Relaxed structures: SnGeSSe3

One point defect at a time was put into SnGeSSe3: Se vacancy (site 1 of 6); S-on-Sn antisite (next to 3 S and 3 Se); Ge-on-Sn antisite (next to 3 S and 3 Se). The perfect cell has 36 atoms. Its lattice was held, and the atoms relaxed.

A neutral Se vacancy (site 1 of 6) in SnGeSSe3 (P3m1), 36-atom cell, relaxed in r2SCAN+D3(BJ):
35
Lattice="0 -6.3582 0 -5.5063 3.1791 0 0 0 -24.4032" pbc="T T T"
Se -0.215 -4.345 -22.905
Se -2.035 -1.193 -22.905
Se -3.876 2.001 -22.89
Se -3.935 -1.972 -19.805
Se -1.84 0.757 -19.805
Sn -1.581 -3.032 -18.694
Sn -5.446 -2.949 -17.918
Sn -3.442 -0.063 -17.918
S -3.432 -4.101 -16.935
S -1.62 -1.025 -16.581
S -5.368 -0.891 -16.581
Se -1.679 -5.196 -13.603
Se -3.504 -2.035 -13.603
Se -5.337 1.157 -13.6
Ge -5.35 -3.091 -12.135
Ge -1.686 -3.093 -12.133
Ge -3.517 0.091 -12.135
Se -3.531 -4.158 -10.656
Se -5.361 -0.978 -10.665
Se -1.692 -0.975 -10.665
Se -3.708 -2.14 -7.564
Se -0.037 -2.141 -7.563
Se -1.872 1.038 -7.564
Ge -1.884 -3.207 -6.108
Ge -3.718 -0.028 -6.108
Ge -0.047 -0.027 -6.108
S -0.057 -4.273 -4.78
S -1.893 -1.092 -4.78
S -3.727 2.087 -4.781
Se -3.875 -2.231 -1.741
Se -0.191 -2.23 -1.75
Se -2.034 0.939 -1.741
Sn -2.038 -3.296 -0.137
Sn -3.876 -0.114 -0.119
Sn -0.201 -0.121 -0.119

A neutral Se vacancy (site 1 of 6) in SnGeSSe3 (P3m1), 36-atom cell, relaxed in rVV10 (doubtful: it relaxed to a cell whose proportions differ from the given one's by over 8%):
35
Lattice="0 -6.5837 0 -5.7016 3.2918 0 0 0 -23.2634" pbc="T T T"
Se -0.285 -4.504 -21.772
Se -2.142 -1.287 -21.772
Se -4.057 2.046 -21.738
Se -4.068 -2.031 -18.961
Se -1.892 0.784 -18.961
Sn -1.686 -3.168 -17.815
Sn -5.61 -3.03 -17.024
Sn -3.528 -0.052 -17.024
S -3.549 -4.244 -16.026
S -1.641 -1.044 -15.687
S -5.526 -0.899 -15.687
Se -1.699 -5.341 -12.983
Se -3.574 -2.092 -12.983
Se -5.476 1.227 -12.972
Ge -5.513 -3.182 -11.479
Ge -1.712 -3.183 -11.482
Ge -3.612 0.109 -11.479
Se -3.65 -4.302 -9.951
Se -5.537 -1.006 -9.966
Se -1.739 -1 -9.966
Se -3.82 -2.208 -7.405
Se -0.026 -2.21 -7.399
Se -1.922 1.087 -7.405
Ge -1.945 -3.317 -5.905
Ge -3.839 -0.024 -5.907
Ge -0.04 -0.021 -5.907
S -0.083 -4.441 -4.552
S -1.987 -1.144 -4.552
S -3.878 2.15 -4.558
Se -4.063 -2.328 -1.795
Se -0.225 -2.325 -1.816
Se -2.147 0.937 -1.795
Sn -2.152 -3.437 -0.194
Sn -0.246 -0.152 -0.14
Sn -4.056 -0.137 -0.14

A neutral S-on-Sn antisite (next to 3 S and 3 Se) in SnGeSSe3 (P3m1), 36-atom cell, relaxed in r2SCAN+D3(BJ):
{"group": "P31m", "cell": {"a": 6.358, "c": 24.403}, "sites": [["Ge", "1a", 0, 0, 0.2512], ["Ge", "1a", 0, 0, 0.4981], ["Ge", "2b", "1/3", "2/3", 0.251], ["Ge", "2b", "1/3", "2/3", 0.4981], ["S", "1a", 0, 0, 0.7543], ["S", "3c", 0, 0.6656, 0.1966], ["S", "3c", 0, 0.6714, 0.683], ["Se", "3c", 0, 0.3152, 0.8078], ["Se", "3c", 0, 0.3319, 0.0715], ["Se", "3c", 0, 0.3331, 0.5582], ["Se", "3c", 0, 0.3334, 0.3107], ["Se", "3c", 0, 0.6646, 0.9384], ["Se", "3c", 0, 0.6663, 0.4376], ["Sn", "1a", 0, 0, 0.0045], ["Sn", "2b", "1/3", "2/3", 0.0055], ["Sn", "2b", "1/3", "2/3", 0.7358]]}

A neutral S-on-Sn antisite (next to 3 S and 3 Se) in SnGeSSe3 (P3m1), 36-atom cell, relaxed in rVV10 (doubtful: it relaxed to a cell whose proportions differ from the given one's by over 8%):
{"group": "P31m", "cell": {"a": 6.584, "c": 23.263}, "sites": [["Ge", "1a", 0, 0, 0.2546], ["Ge", "1a", 0, 0, 0.4929], ["Ge", "2b", "1/3", "2/3", 0.2546], ["Ge", "2b", "1/3", "2/3", 0.4935], ["S", "1a", 0, 0, 0.7567], ["S", "3c", 0, 0.6654, 0.1964], ["S", "3c", 0, 0.6671, 0.6774], ["Se", "3c", 0, 0.3152, 0.8115], ["Se", "3c", 0, 0.329, 0.0783], ["Se", "3c", 0, 0.3302, 0.5576], ["Se", "3c", 0, 0.3318, 0.3189], ["Se", "3c", 0, 0.6606, 0.9361], ["Se", "3c", 0, 0.6649, 0.4276], ["Sn", "1a", 0, 0, 0.0054], ["Sn", "2b", "1/3", "2/3", 0.0087], ["Sn", "2b", "1/3", "2/3", 0.7328]]}

A neutral Ge-on-Sn antisite (next to 3 S and 3 Se) in SnGeSSe3 (P3m1), 36-atom cell, relaxed in r2SCAN+D3(BJ):
{"group": "P31m", "cell": {"a": 6.358, "c": 24.403}, "sites": [["Ge", "1a", 0, 0, 0.2507], ["Ge", "1a", 0, 0, 0.4986], ["Ge", "1a", 0, 0, 0.7436], ["Ge", "2b", "1/3", "2/3", 0.2507], ["Ge", "2b", "1/3", "2/3", 0.4984], ["S", "3c", 0, 0.6667, 0.1963], ["S", "3c", 0, 0.6846, 0.6846], ["Se", "3c", 0, 0.3193, 0.8065], ["Se", "3c", 0, 0.3329, 0.0711], ["Se", "3c", 0, 0.3334, 0.3104], ["Se", "3c", 0, 0.3347, 0.5586], ["Se", "3c", 0, 0.666, 0.938], ["Se", "3c", 0, 0.6675, 0.4381], ["Sn", "1a", 0, 0, 0.0045], ["Sn", "2b", "1/3", "2/3", 0.0048], ["Sn", "2b", "1/3", "2/3", 0.7421]]}

A neutral Ge-on-Sn antisite (next to 3 S and 3 Se) in SnGeSSe3 (P3m1), 36-atom cell, relaxed in rVV10 (doubtful: it relaxed to a cell whose proportions differ from the given one's by over 8%):
{"group": "P31m", "cell": {"a": 6.584, "c": 23.263}, "sites": [["Ge", "1a", 0, 0, 0.2536], ["Ge", "1a", 0, 0, 0.4959], ["Ge", "1a", 0, 0, 0.7409], ["Ge", "2b", "1/3", "2/3", 0.2535], ["Ge", "2b", "1/3", "2/3", 0.4954], ["S", "3c", 0, 0.6668, 0.1955], ["S", "3c", 0, 0.6819, 0.6778], ["Se", "3c", 0, 0.3202, 0.8083], ["Se", "3c", 0, 0.3325, 0.0783], ["Se", "3c", 0, 0.3342, 0.3179], ["Se", "3c", 0, 0.3368, 0.5599], ["Se", "3c", 0, 0.6652, 0.936], ["Se", "3c", 0, 0.6681, 0.4302], ["Sn", "1a", 0, 0, 0.0068], ["Sn", "2b", "1/3", "2/3", 0.0075], ["Sn", "2b", "1/3", "2/3", 0.7393]]}
